Relaxed structures: MgTi4N5

One point defect at a time was put into MgTi4N5: N vacancy (site 2 of 3); Ti-on-Mg antisite; N interstitial. The perfect cell has 50 atoms. Its lattice was held, and the atoms relaxed.

A neutral N vacancy (site 2 of 3) in MgTi4N5 (Immm), 50-atom cell, relaxed in r2SCAN:
49
Lattice="6.0016 -4.2254 0 3.0008 8.4508 0 -4.5012 -2.1127 7.5073" pbc="T T T"
N 6.002 -2.113 0.002
N 3.019 2.116 0.015
N 5.984 2.115 0.008
N 3.018 6.336 0.008
N 5.983 6.335 0.015
Ti 4.501 -2.116 1.508
Ti 1.496 -1.979 1.48
N 1.501 0.007 1.545
N 4.501 -0.007 1.545
Ti 4.505 1.979 1.48
Ti 1.5 2.116 1.508
Ti 1.5 6.338 1.504
N 4.487 -4.225 1.551
N 1.515 4.225 1.551
N 2.991 -2.122 2.982
Ti -0.015 -0.01 3.033
Ti 3.001 0 3.044
N 0 2.113 2.997
N 3.011 2.122 2.982
N 5.994 2.118 2.979
Ti 0.015 4.235 3.033
N 3.008 6.333 2.979
Ti 3.05 -4.23 3.077
Ti 2.951 4.23 3.077
N 1.5 -4.225 4.505
Ti 1.499 -2.115 4.475
Ti 4.499 -2.108 4.473
N -1.509 0.006 4.52
N 1.501 -0.001 4.519
N 4.501 0.001 4.519
Ti 1.502 2.108 4.473
Ti 4.502 2.115 4.475
N 1.509 4.219 4.52
Ti 1.5 6.338 4.47
N 3 -2.11 5.948
N 3.001 2.11 5.948
Ti 0.016 -4.218 6.007
Ti 2.985 -4.233 6.007
N 0.004 -2.116 5.95
Ti -0.007 0.003 6.009
Ti 3.001 0 6.017
N 0 2.113 5.97
Ti 0.007 4.222 6.009
N -0.004 6.341 5.95
Mg -1.5 -2.113 7.481
Mg 1.512 -2.122 7.496
Mg -1.524 2.111 7.492
Mg 1.524 2.114 7.492
Mg 4.49 2.122 7.496

A neutral N vacancy (site 2 of 3) in MgTi4N5 (Immm), 50-atom cell, relaxed in PBEsol:
49
Lattice="5.9661 -4.2025 0 2.983 8.4049 0 -4.4745 -2.1012 7.4669" pbc="T T T"
N 5.966 -2.101 0.001
N 3 2.104 0.014
N 5.949 2.103 0.007
N 3 6.302 0.007
N 5.949 6.301 0.014
N 4.461 -4.202 1.545
Ti 4.474 -2.104 1.504
Ti 1.488 -1.965 1.474
N 1.492 0.009 1.539
N 4.474 -0.009 1.539
Ti 4.478 1.965 1.474
Ti 1.492 2.104 1.504
N 1.505 4.202 1.545
Ti 1.492 6.304 1.503
N 2.973 -2.111 2.966
Ti -0.014 -0.008 3.02
Ti 2.983 0 3.029
N 0 2.101 2.981
N 2.994 2.111 2.966
N 5.956 2.108 2.962
Ti 0.014 4.211 3.02
N 2.993 6.297 2.962
Ti 3.039 -4.206 3.065
Ti 2.927 4.206 3.065
Ti 1.491 -2.106 4.446
Ti 4.473 -2.097 4.449
Ti 1.493 2.097 4.449
Ti 4.475 2.106 4.446
Ti 1.492 6.304 4.444
N -1.501 0.006 4.495
N 1.493 -0.002 4.495
N 4.473 0.002 4.495
N 1.501 4.197 4.495
N 4.475 4.202 4.478
N 0.004 -2.104 5.916
N 2.984 -2.098 5.914
N 0 2.101 5.933
N 2.982 2.098 5.914
N -0.004 6.306 5.916
Ti 0.014 -4.196 5.973
Ti 2.969 -4.209 5.973
Ti -0.008 0.001 5.97
Ti 2.983 0 5.982
Ti 0.008 4.201 5.97
Mg -1.492 -2.101 7.44
Mg 1.504 -2.111 7.456
Mg -1.508 2.1 7.458
Mg 1.508 2.102 7.458
Mg 4.462 2.111 7.456

A neutral Ti-on-Mg antisite in MgTi4N5 (Immm), 50-atom cell, relaxed in r2SCAN:
{"group": "C2/m", "cell": {"a": 9.945, "b": 15.015, "c": 7.34, "beta": 119.71}, "sites": [["Mg", "4i", 0.0997, 0.5, 0.4002], ["Mg", "4i", 0.2024, 0, 0.7989], ["N", "2c", 0, 0, 0.5], ["N", "4h", 0, 0.1997, 0.5], ["N", "4h", 0, 0.3963, 0.5], ["N", "4i", 0.1002, 0.5, 0.9003], ["N", "4i", 0.1996, 0, 0.2985], ["N", "8j", 0.0982, 0.1004, 0.9012], ["N", "8j", 0.0997, 0.3007, 0.8995], ["N", "8j", 0.2, 0.3962, 0.3004], ["N", "8j", 0.2003, 0.1995, 0.2996], ["Ti", "2a", 0, 0, 0], ["Ti", "4g", 0, 0.2031, 0], ["Ti", "4g", 0, 0.3998, 0], ["Ti", "8j", 0.099, 0.0991, 0.4001], ["Ti", "8j", 0.1003, 0.2986, 0.4], ["Ti", "8j", 0.1986, 0.2004, 0.8012], ["Ti", "8j", 0.1991, 0.4, 0.8]]}

A neutral Ti-on-Mg antisite in MgTi4N5 (Immm), 50-atom cell, relaxed in PBEsol:
{"group": "C2/m", "cell": {"a": 9.887, "b": 14.934, "c": 7.298, "beta": 119.68}, "sites": [["Mg", "4i", 0.0997, 0.5, 0.4002], ["Mg", "4i", 0.2022, 0, 0.7987], ["N", "2c", 0, 0, 0.5], ["N", "4h", 0, 0.1996, 0.5], ["N", "4h", 0, 0.3961, 0.5], ["N", "4i", 0.1002, 0.5, 0.9004], ["N", "4i", 0.1994, 0, 0.2983], ["N", "8j", 0.0982, 0.1005, 0.9013], ["N", "8j", 0.0997, 0.3007, 0.8996], ["N", "8j", 0.2, 0.3961, 0.3004], ["N", "8j", 0.2004, 0.1996, 0.2996], ["Ti", "2a", 0, 0, 0], ["Ti", "4g", 0, 0.2028, 0], ["Ti", "4g", 0, 0.3996, 0], ["Ti", "8j", 0.0992, 0.0995, 0.3997], ["Ti", "8j", 0.1002, 0.2983, 0.4], ["Ti", "8j", 0.1986, 0.2006, 0.8012], ["Ti", "8j", 0.1995, 0.3998, 0.8001]]}

A neutral N interstitial in MgTi4N5 (Immm), 50-atom cell, relaxed in r2SCAN:
{"group": "C2/m", "cell": {"a": 9.945, "b": 15.015, "c": 7.34, "beta": 119.71}, "sites": [["Mg", "2d", 0, 0.5, 0.5], ["Mg", "4i", 0.1003, 0, 0.9019], ["Mg", "4i", 0.1973, 0.5, 0.2947], ["N", "4g", 0, 0.1044, 0], ["N", "4g", 0, 0.3035, 0], ["N", "4i", 0.0437, 0.5, 0.956], ["N", "4i", 0.0998, 0, 0.4023], ["N", "4i", 0.2074, 0.5, 0.7924], ["N", "8j", 0.0998, 0.1993, 0.4014], ["N", "8j", 0.1001, 0.3949, 0.4034], ["N", "8j", 0.1967, 0.1045, 0.7984], ["N", "8j", 0.2051, 0.297, 0.7956], ["Ti", "4h", 0, 0.0992, 0.5], ["Ti", "4h", 0, 0.2973, 0.5], ["Ti", "8j", 0.0987, 0.2012, 0.8997], ["Ti", "8j", 0.1105, 0.3925, 0.8897], ["Ti", "8j", 0.1984, 0.2992, 0.2969], ["Ti", "8j", 0.1992, 0.099, 0.305]]}

A neutral N interstitial in MgTi4N5 (Immm), 50-atom cell, relaxed in PBEsol:
{"group": "C2/m", "cell": {"a": 9.887, "b": 14.934, "c": 7.298, "beta": 119.68}, "sites": [["Mg", "2d", 0, 0.5, 0.5], ["Mg", "4i", 0.1007, 0, 0.9019], ["Mg", "4i", 0.1983, 0.5, 0.2966], ["N", "4g", 0, 0.1044, 0], ["N", "4g", 0, 0.3031, 0], ["N", "4i", 0.0436, 0.5, 0.9561], ["N", "4i", 0.0995, 0, 0.4016], ["N", "4i", 0.2071, 0.5, 0.7927], ["N", "8j", 0.0999, 0.1993, 0.4015], ["N", "8j", 0.0999, 0.3949, 0.403], ["N", "8j", 0.1971, 0.1045, 0.7985], ["N", "8j", 0.2053, 0.2969, 0.7952], ["Ti", "4h", 0, 0.0995, 0.5], ["Ti", "4h", 0, 0.2972, 0.5], ["Ti", "8j", 0.0989, 0.2014, 0.8998], ["Ti", "8j", 0.1104, 0.3913, 0.8901], ["Ti", "8j", 0.1982, 0.2991, 0.2974], ["Ti", "8j", 0.199, 0.0994, 0.3041]]}
